Relaxed structures: YAuZn4

Films of YAuZn4 with (11-20) faces were cut to different thicknesses. Each has the bulk's composition, and bare surfaces. The in-plane lattice was held at the bulk's, and all atoms relaxed.

The (11-20) surface of YAuZn4 (P6/mmm), 4.4 Å film, relaxed in PBE (VASP):
12
Lattice="6.3142 0 0 0 7.6553 0 0 0 15.2099" pbc="T T F"
Zn 1.848 1.378 6.302
Zn 4.466 1.378 6.302
Au 3.157 3.828 6.332
Zn 1.848 6.277 6.302
Zn 4.466 6.277 6.302
Y 0 3.828 7.003
Y 0 0 8.206
Au 3.157 0 8.878
Zn 1.848 2.449 8.908
Zn 4.466 2.449 8.908
Zn 1.848 5.206 8.908
Zn 4.466 5.206 8.908

The (11-20) surface of YAuZn4 (P6/mmm), 6.6 Å film, relaxed in PBE (VASP):
18
Lattice="6.3142 0 0 0 7.6553 0 0 0 17.4198" pbc="T T F"
Zn 1.81 1.303 6.375
Zn 4.504 1.303 6.375
Zn 1.81 6.353 6.375
Zn 4.504 6.353 6.375
Y 0 3.828 6.63
Au 3.157 3.828 6.577
Y 0 0 8.71
Au 3.157 0 8.71
Zn 1.754 2.51 8.71
Zn 4.56 2.51 8.71
Zn 1.754 5.145 8.71
Zn 4.56 5.145 8.71
Y 0 3.828 10.79
Au 3.157 3.828 10.843
Zn 1.81 1.303 11.045
Zn 4.504 1.303 11.045
Zn 1.81 6.353 11.045
Zn 4.504 6.353 11.045

The (11-20) surface of YAuZn4 (P6/mmm), 8.8 Å film, relaxed in PBE (VASP):
24
Lattice="6.3142 0 0 0 7.6553 0 0 0 19.6297" pbc="T T F"
Zn 1.849 1.316 6.388
Zn 4.465 1.316 6.388
Zn 1.849 6.339 6.388
Zn 4.465 6.339 6.388
Y 0 3.828 6.543
Au 3.157 3.828 6.644
Y 0 0 8.538
Zn 1.686 2.537 8.712
Zn 4.628 2.537 8.712
Zn 1.686 5.118 8.712
Zn 4.628 5.118 8.712
Au 3.157 0 8.813
Au 3.157 3.828 10.817
Zn 1.686 1.29 10.917
Zn 4.628 1.29 10.917
Zn 1.686 6.365 10.917
Zn 4.628 6.365 10.917
Y 0 3.828 11.092
Au 3.157 0 12.986
Y 0 0 13.086
Zn 1.849 2.511 13.242
Zn 4.465 2.511 13.242
Zn 1.849 5.144 13.242
Zn 4.465 5.144 13.242
